Relaxed structures: Ca2Cu2Si

Films of Ca2Cu2Si were cut with (010) or (100) faces. Each has the bulk's composition, and bare surfaces. Indices refer to the conventional cell of the ordered crystal (C2/c). The in-plane lattice was held at the bulk's, and all atoms relaxed.

Ca2Cu2Si (C2/c), relaxed in PBEsol:
{"group": "C2/c", "cell": {"a": 9.167, "b": 5.477, "c": 7.756, "beta": 102.22}, "sites": [["Ca", "8f", 0.1528, 0.1247, 0.6551], ["Cu", "8f", 0.1259, 0.3737, 0.0012], ["Si", "4e", 0, 0.3734, 0.25]]}

Ca2Cu2Si (C2/c), relaxed in r2SCAN+D3(BJ):
{"group": "C2/c", "cell": {"a": 9.161, "b": 5.46, "c": 7.78, "beta": 102.38}, "sites": [["Ca", "8f", 0.1527, 0.1254, 0.1551], ["Cu", "8f", 0.1258, 0.3742, 0.5013], ["Si", "4e", 0, 0.3703, 0.75]]}

The (010) surface of Ca2Cu2Si (C2/c), 11.0 Å film, relaxed in r2SCAN:
40
Lattice="7.8397 0.0038 0 -1.9567 9.0285 0 0 0 22.6095" pbc="T T F"
Ca 5.883 2.912 6.368
Ca 3.92 6.12 6.368
Cu 3.691 0.669 6.681
Cu -1.728 8.36 6.681
Si 5.88 0.002 6.779
Ca 2.037 3.028 7.642
Ca -0.075 6.001 7.642
Cu -0.282 1.308 7.999
Cu 2.245 7.721 7.999
Si 1.96 0 8.094
Cu -0.724 3.49 9.11
Si 4.901 4.516 9.148
Cu 2.687 5.539 9.11
Ca 4.783 1.362 9.285
Ca 5.02 7.67 9.285
Cu 3.166 3.445 10.534
Cu -1.203 5.584 10.534
Si 0.981 4.514 10.584
Ca 0.919 1.423 10.672
Ca 1.044 7.606 10.672
Ca 5.942 3.093 11.938
Ca 3.86 5.939 11.938
Si 5.88 0.002 12.025
Cu 3.695 1.071 12.076
Cu 6.107 7.962 12.076
Ca 2.078 3.154 13.324
Ca -0.116 5.875 13.324
Si 1.96 0 13.461
Cu 7.585 1.026 13.5
Cu 2.218 8.006 13.5
Si 4.901 4.516 14.515
Cu 7.143 3.208 14.61
Cu 2.66 5.824 14.61
Ca 4.823 1.489 14.968
Ca 4.979 7.544 14.968
Si 0.981 4.514 15.83
Cu 3.17 3.847 15.929
Cu 6.632 5.185 15.929
Ca 0.978 1.604 16.241
Ca 0.985 7.425 16.241

The (010) surface of Ca2Cu2Si (C2/c), 11.0 Å film, relaxed in PBEsol:
40
Lattice="7.7556 -0.0013 0 -1.9415 8.9601 0 0 0 22.6095" pbc="T T F"
Ca 5.812 2.895 6.428
Ca 3.879 6.061 6.428
Cu 3.643 0.701 6.694
Cu -1.707 8.257 6.694
Si 5.817 -0.002 6.787
Ca 2.027 3.012 7.706
Ca -0.091 5.946 7.706
Cu -0.263 1.284 8.014
Cu 2.199 7.674 8.014
Si 1.939 -0.001 8.118
Cu -0.709 3.454 9.131
Si 4.846 4.478 9.146
Cu 2.645 5.504 9.131
Ca 4.743 1.344 9.294
Ca 4.949 7.613 9.294
Cu 3.141 3.388 10.555
Si 0.968 4.479 10.605
Cu -1.205 5.57 10.555
Ca 0.898 1.4 10.682
Ca 1.038 7.558 10.682
Ca 5.887 3.077 11.927
Ca 3.805 5.879 11.927
Si 5.816 -0.002 12.004
Cu 3.643 1.089 12.054
Cu 6.048 7.867 12.054
Ca 2.042 3.134 13.316
Ca -0.106 5.825 13.316
Si 1.939 -0.001 13.464
Cu 7.493 1.023 13.478
Cu 2.198 7.934 13.478
Si 4.846 4.478 14.492
Cu 7.048 3.193 14.596
Cu 2.643 5.764 14.596
Ca 4.758 1.466 14.903
Ca 4.933 7.491 14.903
Si 0.968 4.479 15.823
Cu 3.142 3.777 15.915
Cu 6.549 5.18 15.915
Ca 0.972 1.582 16.181
Ca 0.964 7.376 16.181

The (010) surface of Ca2Cu2Si (C2/c), 11.0 Å film, relaxed in r2SCAN+D3(BJ):
40
Lattice="7.7822 -0.0048 0 -1.9521 8.9489 0 0 0 22.6095" pbc="T T F"
Ca 5.849 2.892 6.377
Ca 3.872 6.048 6.377
Cu 3.65 0.662 6.682
Cu -1.711 8.283 6.682
Si 5.836 -0.004 6.777
Ca 2.031 3.005 7.671
Ca -0.092 5.94 7.671
Cu -0.275 1.297 8.015
Cu 2.214 7.648 8.015
Si 1.945 -0.002 8.126
Cu -0.715 3.462 9.133
Si 4.86 4.47 9.141
Cu 2.654 5.483 9.133
Ca 4.752 1.343 9.286
Ca 4.968 7.597 9.286
Cu 3.145 3.386 10.553
Si 0.969 4.473 10.614
Cu -1.207 5.559 10.553
Ca 0.902 1.401 10.685
Ca 1.037 7.544 10.685
Ca 5.904 3.067 11.924
Ca 3.817 5.873 11.924
Si 5.836 -0.004 11.996
Cu 3.66 1.082 12.057
Cu 6.06 7.858 12.057
Ca 2.053 3.125 13.324
Ca -0.115 5.82 13.324
Si 1.945 -0.002 13.469
Cu 7.521 1.006 13.477
Cu 2.2 7.934 13.477
Si 4.86 4.47 14.483
Cu 7.081 3.171 14.594
Cu 2.64 5.769 14.594
Ca 4.775 1.463 14.938
Ca 4.946 7.478 14.938
Si 0.969 4.473 15.832
Cu 3.156 3.806 15.927
Cu 6.565 5.134 15.927
Ca 0.957 1.576 16.232
Ca 0.981 7.369 16.232
